Crystal record: Mg4SSe2Te (I-42m)

Mg4SSe2Te was derived from Zn4SSe2Te (I-4; itself made from ZnSe by substitution) by rearranging the S and Se atoms into a pattern of space group I-42m, then replacing Zn by Mg.

We optimised the atoms and lattice with plane-wave PBE in VASP, keeping the symmetry. We then ran the hybrid HSE06@PBE (GPAW) and TASK (GPAW) on the result. For comparison we relaxed it with the machine-learned potential MACE-MPA-0.

Computing times, on virtual CPUs of a shared server
Method | k-points | One run
PBE (VASP) | 6×6×6 | not given
TASK (GPAW) | 6×6×6 | 41 min on 2 CPUs
HSE06@PBE (GPAW) | 3×3×3 | 5.7 min on 2 CPUs
MACE-MPA-0 | n/a | under 1 s on 1 CPU
One run is the wall time to compute the 8-atom cell from scratch, at fixed geometry with those k-points, plus any analysis of its bands, orbitals and charges, which differs between methods.

Spin-orbit coupling is left out of the properties listed below, though the crystal holds Te. The formation energy's elemental references include the S8 molecule.

Property | Method and value
Band gap (eV) | PBE gives 2.38, HSE06@PBE gives 3.21, TASK gives 4.53
Formation energy (eV/atom) | PBE gives −1.185, MACE-MPA-0 gives −1.195
Volume per atom (Å³) | PBE gives 27.53, MACE-MPA-0 gives 27.71
Bulk modulus (GPa) | MACE-MPA-0 gives 47
Harmonic-mean electron mass (m_e) | PBE gives 0.202
Harmonic-mean hole mass (m_e) | PBE gives 0.62

In PBE the gap is direct; the valence edge is mainly Se p and Te p.

At 0 K, MACE-MPA-0 finds no imaginary vibration in a supercell of 64 atoms.

data_Mg4SSe2Te
_symmetry_space_group_name_H-M 'I-42m'
_symmetry_Int_Tables_number 121
_cell_length_a 6.057
_cell_length_b 6.057
_cell_length_c 12.006
_cell_angle_alpha 90
_cell_angle_beta 90
_cell_angle_gamma 90
loop_
_atom_site_label
_atom_site_fract_x
_atom_site_fract_y
_atom_site_fract_z
Se1 0 0.5 0.25
Mg1 0.2286 0.2286 0.127
S1 0 0 0
Te1 0 0 0.5

Mg has 1 S at 2.48, 2 Se at 2.61 and 1 Te at 2.78 Å.